Monoclinic MnFe5Co from first principles

The starting structure is that of Fe (Im-3m), with 1/7 of the Fe replaced by Co and 1/7 of the Fe replaced by Mn in one ordered arrangement.

The geometry is from PBE (Quantum ESPRESSO, 40 Ry cutoff) under symmetry constraints. Values from the machine-learned potential SevenNet-l3i5 follow a separate relaxation.

Computing times, on virtual CPUs of a shared server
Method | k-points | One run
PBE (Quantum ESPRESSO) | 10×10×8 | 8.7 min on 16 CPUs
SevenNet-l3i5 | n/a | under 1 s on 1 CPU
One run is the wall time to compute the 7-atom cell from scratch, at fixed geometry with those k-points, plus any analysis of its bands, orbitals and charges, which differs between methods.

The density of states is a broadened average over interpolated bands, and can be 20% or more from the value at the Fermi level itself. The formation energy's elemental references include antiferromagnetic fcc Mn. The spins were started parallel, and another order may lie lower. The k-mesh alone can make changes of about 3% in the density of states, so its trend here is hardly resolved.

Property | PBE | SevenNet-l3i5
Formation energy (eV/atom) | 0.028 | −0.042
Spin moment per atom (μB) | 2.13 | n/a
Volume per atom (Å³) | 11.43 | 11.38
Bulk modulus (GPa) | n/a | 161
Density of states at E_F (states/eV per atom) | 0.95 | n/a

It has no band gap in PBE, and the states at the Fermi level are mainly Fe d and Mn d.

At 0 K, SevenNet-l3i5 finds no imaginary vibration in a supercell of 56 atoms. In PBE it is unstable against its elements.

The crystal is monoclinic (Cm). Its primitive cell in POSCAR format:
MnFe5Co
1.0
-0.4275 -2.0036 -4.2367
-0.4275 2.0036 -4.2367
4.7131 0 0.0002
Mn Fe Co
1 5 1
Direct
0.9993 0.9993 0.9983
0.5709 0.5709 0.2857
0.7148 0.7148 0.857
0.2851 0.2851 0.1438
0.8589 0.8589 0.4283
0.4283 0.4283 0.7157
0.1427 0.1427 0.5711